Relaxed structures: Hf2VS3Se3

Sheets with different numbers of (001) layers were taken from layered Hf2VS3Se3, stacked as in the bulk. Indices refer to the conventional cell of the ordered crystal (Cm). Each sheet stands free in vacuum, and its atoms and in-plane lattice relaxed.

A sheet of Hf2VS3Se3 (Cm), 1 layer, spin-polarized, relaxed in rVV10:
9
Lattice="9.5998 0.0022 0 -0.6808 3.5486 0 0 0 16.252" pbc="T T F"
Se 8.12 1.558 6.477
S 2.084 0.4 6.648
S 4.901 2.78 6.772
V 6.157 1.181 8.078
Hf 2.794 2.376 8.092
Hf 8.909 3.549 8.117
S 0.672 1.969 9.562
Se 6.77 3.138 9.665
Se 4.187 0.803 9.76

A sheet of Hf2VS3Se3 (Cm), 2 layers, spin-polarized, relaxed in rVV10:
18
Lattice="9.6005 0.0027 0 -0.6807 3.5479 0 0 0 22.1991" pbc="T T F"
Se 8.113 1.556 6.456
S 2.087 0.4 6.625
S 4.895 2.778 6.746
V 6.14 1.178 8.071
Hf 2.791 2.375 8.072
Hf 8.91 3.549 8.084
S 0.671 1.968 9.539
Se 6.769 3.138 9.635
Se 4.187 0.803 9.742
Se 8.141 1.562 12.466
S 2.087 0.4 12.616
S 4.918 2.783 12.723
V 6.165 1.183 14.032
Hf 9.599 0.002 14.109
Hf 2.803 2.377 14.053
S 0.698 1.973 15.541
Se 6.777 3.139 15.638
Se 4.205 0.807 15.718
